Relaxed structures: TaNO

A uniaxial stress strained TaNO along [001]. Positive strain is tensile. The atoms and the rest of the lattice relaxed, so that the only stress is the imposed one.

TaNO (C2/m), relaxed in WC (SIESTA):
{"group": "C2/m", "cell": {"a": 13.072, "b": 3.861, "c": 6.701, "beta": 107.66}, "sites": [["N", "4i", 0.0541, 0, 0.8623], ["N", "4i", 0.2412, 0.5, 0.8523], ["O", "4i", 0.1349, 0.5, 0.2091], ["O", "4i", 0.1409, 0, 0.5058], ["Ta", "4i", 0.1025, 0, 0.2054], ["Ta", "4i", 0.189, 0, 0.8045]]}

TaNO (C2/m), -1.5% uniaxial strain along [001], relaxed in r2SCAN (our DFT code):
{"group": "C2/m", "cell": {"a": 13.081, "b": 3.866, "c": 6.621, "beta": 106.62}, "sites": [["N", "4i", 0.0554, 0, 0.8609], ["N", "4i", 0.2424, 0.5, 0.8515], ["O", "4i", 0.1327, 0.5, 0.2084], ["O", "4i", 0.1421, 0, 0.5059], ["Ta", "4i", 0.1002, 0, 0.2047], ["Ta", "4i", 0.1911, 0, 0.8049]]}

TaNO (C2/m), -1.5% uniaxial strain along [001], relaxed in PBEsol (our DFT code):
{"group": "C2/m", "cell": {"a": 13.061, "b": 3.87, "c": 6.592, "beta": 106.55}, "sites": [["N", "4i", 0.0554, 0, 0.8598], ["N", "4i", 0.2422, 0.5, 0.8516], ["O", "4i", 0.1326, 0.5, 0.207], ["O", "4i", 0.1431, 0, 0.5053], ["Ta", "4i", 0.1003, 0, 0.2024], ["Ta", "4i", 0.1922, 0, 0.8053]]}

TaNO (C2/m), -1.5% uniaxial strain along [001], relaxed in WC (SIESTA):
{"group": "C2/m", "cell": {"a": 13.089, "b": 3.87, "c": 6.601, "beta": 106.57}, "sites": [["N", "4i", 0.0552, 0, 0.8597], ["N", "4i", 0.2422, 0.5, 0.8514], ["O", "4i", 0.1323, 0.5, 0.2065], ["O", "4i", 0.1429, 0, 0.5051], ["Ta", "4i", 0.1003, 0, 0.2024], ["Ta", "4i", 0.1916, 0, 0.8047]]}

TaNO (C2/m), -3% uniaxial strain along [001], relaxed in r2SCAN (our DFT code):
{"group": "C2/m", "cell": {"a": 13.097, "b": 3.875, "c": 6.52, "beta": 105.46}, "sites": [["N", "4i", 0.0566, 0, 0.8588], ["N", "4i", 0.2437, 0.5, 0.8507], ["O", "4i", 0.1302, 0.5, 0.2064], ["O", "4i", 0.1442, 0, 0.5051], ["Ta", "4i", 0.0978, 0, 0.2021], ["Ta", "4i", 0.194, 0, 0.8047]]}

TaNO (C2/m), -3% uniaxial strain along [001], relaxed in PBEsol (our DFT code):
{"group": "C2/m", "cell": {"a": 13.074, "b": 3.878, "c": 6.492, "beta": 105.35}, "sites": [["N", "4i", 0.0567, 0, 0.8576], ["N", "4i", 0.2435, 0.5, 0.8506], ["O", "4i", 0.13, 0.5, 0.2051], ["O", "4i", 0.1452, 0, 0.5046], ["Ta", "4i", 0.0979, 0, 0.2], ["Ta", "4i", 0.1951, 0, 0.8052]]}

TaNO (C2/m), -3% uniaxial strain along [001], relaxed in WC (SIESTA):
{"group": "C2/m", "cell": {"a": 13.103, "b": 3.879, "c": 6.501, "beta": 105.37}, "sites": [["N", "4i", 0.0565, 0, 0.8573], ["N", "4i", 0.2435, 0.5, 0.8505], ["O", "4i", 0.1296, 0.5, 0.2043], ["O", "4i", 0.1453, 0, 0.5044], ["Ta", "4i", 0.0979, 0, 0.1998], ["Ta", "4i", 0.1946, 0, 0.8047]]}

TaNO (C2/m), -4.5% uniaxial strain along [001], relaxed in r2SCAN (our DFT code):
{"group": "C2/m", "cell": {"a": 13.111, "b": 3.884, "c": 6.42, "beta": 104.21}, "sites": [["N", "4i", 0.0581, 0, 0.857], ["N", "4i", 0.245, 0.5, 0.8499], ["O", "4i", 0.1275, 0.5, 0.2051], ["O", "4i", 0.1463, 0, 0.5043], ["Ta", "4i", 0.0953, 0, 0.2], ["Ta", "4i", 0.1971, 0, 0.8044]]}

TaNO (C2/m), -4.5% uniaxial strain along [001], relaxed in PBEsol (our DFT code):
{"group": "C2/m", "cell": {"a": 13.087, "b": 3.887, "c": 6.393, "beta": 104.07}, "sites": [["N", "4i", 0.0582, 0, 0.8558], ["N", "4i", 0.2449, 0.5, 0.8497], ["O", "4i", 0.1273, 0.5, 0.2039], ["O", "4i", 0.1472, 0, 0.5039], ["Ta", "4i", 0.0953, 0, 0.1981], ["Ta", "4i", 0.1983, 0, 0.8049]]}

TaNO (C2/m), -4.5% uniaxial strain along [001], relaxed in r2SCAN+D3(BJ) (our DFT code):
{"group": "C2/m", "cell": {"a": 13.085, "b": 3.877, "c": 6.411, "beta": 104.16}, "sites": [["N", "4i", 0.0582, 0, 0.8569], ["N", "4i", 0.245, 0.5, 0.8498], ["O", "4i", 0.1276, 0.5, 0.2053], ["O", "4i", 0.1462, 0, 0.5043], ["Ta", "4i", 0.0951, 0, 0.1999], ["Ta", "4i", 0.1973, 0, 0.8042]]}

TaNO (C2/m), -4.5% uniaxial strain along [001], relaxed in WC (SIESTA):
{"group": "C2/m", "cell": {"a": 13.115, "b": 3.887, "c": 6.401, "beta": 104.07}, "sites": [["N", "4i", 0.058, 0, 0.8554], ["N", "4i", 0.2449, 0.5, 0.8496], ["O", "4i", 0.1269, 0.5, 0.203], ["O", "4i", 0.1476, 0, 0.5035], ["Ta", "4i", 0.0953, 0, 0.1979], ["Ta", "4i", 0.1978, 0, 0.8043]]}

TaNO (C2/m), -4.5% uniaxial strain along [001], other dimensions held, relaxed in r2SCAN (our DFT code):
{"group": "C2/m", "cell": {"a": 13.009, "b": 3.857, "c": 6.419, "beta": 106.92}, "sites": [["N", "4i", 0.0552, 0, 0.8533], ["N", "4i", 0.2415, 0.5, 0.8477], ["O", "4i", 0.1315, 0.5, 0.2028], ["O", "4i", 0.1462, 0, 0.5034], ["Ta", "4i", 0.0991, 0, 0.1984], ["Ta", "4i", 0.194, 0, 0.8059]]}

TaNO (C2/m), -4.5% uniaxial strain along [001], other dimensions held, relaxed in PBEsol (our DFT code):
{"group": "C2/m", "cell": {"a": 12.991, "b": 3.86, "c": 6.392, "beta": 106.9}, "sites": [["N", "4i", 0.0551, 0, 0.8515], ["N", "4i", 0.2412, 0.5, 0.8472], ["O", "4i", 0.1312, 0.5, 0.2009], ["O", "4i", 0.1474, 0, 0.5028], ["Ta", "4i", 0.0993, 0, 0.1961], ["Ta", "4i", 0.1951, 0, 0.8064]]}

TaNO (C2/m), -4.5% uniaxial strain along [001], other dimensions held, relaxed in WC (SIESTA):
{"group": "C2/m", "cell": {"a": 13.019, "b": 3.861, "c": 6.4, "beta": 106.93}, "sites": [["N", "4i", 0.0548, 0, 0.8508], ["N", "4i", 0.2412, 0.5, 0.8472], ["O", "4i", 0.1307, 0.5, 0.1996], ["O", "4i", 0.1484, 0, 0.5025], ["Ta", "4i", 0.0993, 0, 0.1959], ["Ta", "4i", 0.1946, 0, 0.8061]]}
